Relaxed structures: Co3PdSi4

In Co3PdSi4, every Pd atom was replaced by Ni, Ir or Pt. Each began in the structure of Co3PdSi4, and the atoms and the lattice relaxed within its symmetry.

Co3NiSi4 (R3), held on the lattice of Co3PdSi4, relaxed in PBE (CP2K):
{"group": "R3", "cell": {"a": 6.389, "c": 7.962}, "sites": [["Co", "9b", 0.0925, 0.69, 0.0487], ["Ni", "3a", 0, 0, 0.8559], ["Si", "3a", 0, 0, 0.1599], ["Si", "9b", 0.0411, 0.2712, 0.6127]]}
